Magnetic moments of La2CoMnO6 (P21/c)

The starting structure is Materials Project mp-19208.

Method
VASP relaxed the atoms and the lattice in PBE+U, with PBE PAW potentials (O, Mn_pv, Co, La), a 520 eV cutoff, Gaussian smearing of 0.05 eV, U = 3.9 eV on Mn d, U = 3.32 eV on Co d and 5×4×3 k-points along the computed cell's own vectors. r2SCAN was run once at that geometry, with no U, from the same starting spins. The spins are collinear and spin–orbit coupling is left out, so no moment has an orbital part. An atom's moment is the part within a sphere round it, so the atoms' moments needn't add up to the cell's. In a test, such moments on V to Ni lay typically 0.2 to 0.4 μB from measured ordered moments. In a test, a search of spin orders like the one below ended with antiparallel spins for three in four known antiferromagnets, and with parallel ones for seven in eight ferromagnets.

Computing times, on virtual CPUs of a shared server
Method | k-points | Work | Runs | Total CPU time
PBE+U (VASP) | 5×4×3 | 1 cell of 20 atoms, relaxed | 21 | 38 h
r2SCAN (VASP) | 5×4×3 | 1 cell of 20 atoms, fixed geometry | 1 | 5.1 h
A total includes any relaxation, mostly from another method's geometry, and further runs for band edges, spin states, other properties or references, whose cells and meshes can differ.

The PBE+U formation energy is against the pure elements, each relaxed by the same method but with no U on Mn or Co. It includes the fitted corrections of Wang et al. (2021) that the Materials Project uses: −0.687 eV for each O, −1.668 eV for each Mn and −1.638 eV for each Co. In a test on known compounds, such values lay typically 0.05 eV per atom from measured enthalpies, and over 0.18 in one case of ten. It doesn't show whether the crystal is stable against other compounds.

Results
Net spin moment of the 20-atom cell: PBE+U gives 12.00 μB, r2SCAN gives 12.00 μB
Formation energy: PBE+U gives −2.857 eV/atom
Volume: PBE+U gives 12.15 Å³ per atom

In PBE+U the state given has parallel spins, and a gap at the computed k-points. Its spins started with sizes of 5 μB on Mn and 4 μB on Co. The crystal was first relaxed from a start with parallel spins, and two other patterns of signs were then tried at that geometry. The first state is the one given. The nearest other had antiparallel spins that cancel, and lay 32 meV per atom of Co or Mn above it. An order that wasn't tried may lie lower. The same was done from low starting moments on Co, which ended 59 meV per atom higher, with up to 0.2 μB on Co. The relaxation kept the symmetry of the atoms and their starting spins. Any distortions of under 0.02 Å were then averaged out.

Structure
The crystal is monoclinic, P21/c (No. 14), with a = 5.544 Å, b = 5.595 Å, c = 9.583 Å, β = 125.1°. These and the sites are of the conventional cell, and the computed one has 20 atoms.

Element | Site | Position | Spin moment in PBE+U (μB) | Spin moment in r2SCAN (μB)
O | 4e | 0.3180, 0.4842, 0.2420 | 0.00 | 0.04
O | 4e | 0.7634, 0.2925, 0.0399 | 0.00 | 0.04
O | 4e | 0.1638, 0.2774, 0.4583 | 0.00 | 0.04
Mn | 2c | 0, 0, 1/2 | 3.29 | 3.05
Co | 2b | 1/2, 0, 0 | 2.60 | 2.56
La | 4e | 0.2420, 0.0392, 0.2500 | 0.01 | 0.01

Experiment
The measured saturation moment per atom is 0.568 μB at 5 K (Madhogaria et al., 2019; it includes the orbital moment), while PBE+U gives 0.60 μB.